Relaxed structures: Ta2W3Mo4

In Ta2W3Mo4, every Mo atom was replaced by Ti, V or Ru. Each began in the structure of Ta2W3Mo4, and the atoms and the lattice relaxed within its symmetry.

Ta2W3Mo4 (P-3m1), relaxed in AM05 (VASP):
{"group": "P-3m1", "cell": {"a": 4.454, "c": 8.247}, "sites": [["Mo", "2c", 0, 0, 0.3375], ["Mo", "2d", "1/3", "2/3", 0.8881], ["Ta", "2d", "1/3", "2/3", 0.2214], ["W", "1a", 0, 0, 0], ["W", "2d", "1/3", "2/3", 0.5599]]}

Ta2W3Ti4 (P-3m1), relaxed in PBEsol (our DFT code):
{"group": "P-3m1", "cell": {"a": 4.537, "c": 8.138}, "sites": [["Ta", "2d", "1/3", "2/3", 0.2233], ["Ti", "2c", 0, 0, 0.3298], ["Ti", "2d", "1/3", "2/3", 0.8857], ["W", "1a", 0, 0, 0], ["W", "2d", "1/3", "2/3", 0.5492]]}

Ta2W3Ti4 (P-3m1), relaxed in BEEF-vdW (VASP):
{"group": "P-3m1", "cell": {"a": 4.595, "c": 8.239}, "sites": [["Ta", "2d", "1/3", "2/3", 0.2243], ["Ti", "2c", 0, 0, 0.3298], ["Ti", "2d", "1/3", "2/3", 0.8859], ["W", "1a", 0, 0, 0], ["W", "2d", "1/3", "2/3", 0.5501]]}

Ta2W3Ti4 (P-3m1), relaxed in AM05 (VASP):
{"group": "P-3m1", "cell": {"a": 4.524, "c": 8.131}, "sites": [["Ta", "2d", "1/3", "2/3", 0.2235], ["Ti", "2c", 0, 0, 0.3304], ["Ti", "2d", "1/3", "2/3", 0.8859], ["W", "1a", 0, 0, 0], ["W", "2d", "1/3", "2/3", 0.549]]}

Ta2W3V4 (P-3m1), relaxed in PBEsol (our DFT code):
{"group": "P-3m1", "cell": {"a": 4.376, "c": 8.051}, "sites": [["Ta", "2d", "1/3", "2/3", 0.2184], ["V", "2c", 0, 0, 0.3347], ["V", "2d", "1/3", "2/3", 0.8885], ["W", "1a", 0, 0, 0], ["W", "2d", "1/3", "2/3", 0.5587]]}

Ta2W3V4 (P-3m1), relaxed in BEEF-vdW (VASP):
{"group": "P-3m1", "cell": {"a": 4.43, "c": 8.148}, "sites": [["Ta", "2d", "1/3", "2/3", 0.2186], ["V", "2c", 0, 0, 0.3352], ["V", "2d", "1/3", "2/3", 0.8886], ["W", "1a", 0, 0, 0], ["W", "2d", "1/3", "2/3", 0.5594]]}

Ta2W3V4 (P-3m1), relaxed in AM05 (VASP):
{"group": "P-3m1", "cell": {"a": 4.365, "c": 8.038}, "sites": [["Ta", "2d", "1/3", "2/3", 0.2186], ["V", "2c", 0, 0, 0.3349], ["V", "2d", "1/3", "2/3", 0.8883], ["W", "1a", 0, 0, 0], ["W", "2d", "1/3", "2/3", 0.5582]]}

Ta2W3Ru4 (P-3m1), relaxed in AM05 (VASP):
{"group": "P-3m1", "cell": {"a": 4.397, "c": 8.129}, "sites": [["Ru", "2c", 0, 0, 0.3125], ["Ru", "2d", "1/3", "2/3", 0.8945], ["Ta", "2d", "1/3", "2/3", 0.2258], ["W", "1a", 0, 0, 0], ["W", "2d", "1/3", "2/3", 0.5458]]}

Ta2W3Ru4 (P-3m1), held on the lattice of Ta2W3Mo4, relaxed in r2SCAN (our DFT code):
{"group": "P-3m1", "cell": {"a": 4.492, "c": 8.32}, "sites": [["Ru", "2c", 0, 0, 0.3055], ["Ru", "2d", "1/3", "2/3", 0.8985], ["Ta", "2d", "1/3", "2/3", 0.2289], ["W", "1a", 0, 0, 0], ["W", "2d", "1/3", "2/3", 0.5429]]}

Ta2W3Ru4 (P-3m1), held on the lattice of Ta2W3Mo4, relaxed in PBEsol (our DFT code):
{"group": "P-3m1", "cell": {"a": 4.467, "c": 8.269}, "sites": [["Ru", "2c", 0, 0, 0.3078], ["Ru", "2d", "1/3", "2/3", 0.8973], ["Ta", "2d", "1/3", "2/3", 0.2285], ["W", "1a", 0, 0, 0], ["W", "2d", "1/3", "2/3", 0.545]]}

Ta2W3Ru4 (P-3m1), held on the lattice of Ta2W3Mo4, relaxed in BEEF-vdW (VASP):
{"group": "P-3m1", "cell": {"a": 4.52, "c": 8.363}, "sites": [["Ru", "2c", 0, 0, 0.3079], ["Ru", "2d", "1/3", "2/3", 0.8974], ["Ta", "2d", "1/3", "2/3", 0.2288], ["W", "1a", 0, 0, 0], ["W", "2d", "1/3", "2/3", 0.5446]]}

Ta2W3Ru4 (P-3m1), held on the lattice of Ta2W3Mo4, relaxed in AM05 (VASP):
{"group": "P-3m1", "cell": {"a": 4.454, "c": 8.248}, "sites": [["Ru", "2c", 0, 0, 0.308], ["Ru", "2d", "1/3", "2/3", 0.8974], ["Ta", "2d", "1/3", "2/3", 0.2283], ["W", "1a", 0, 0, 0], ["W", "2d", "1/3", "2/3", 0.5448]]}
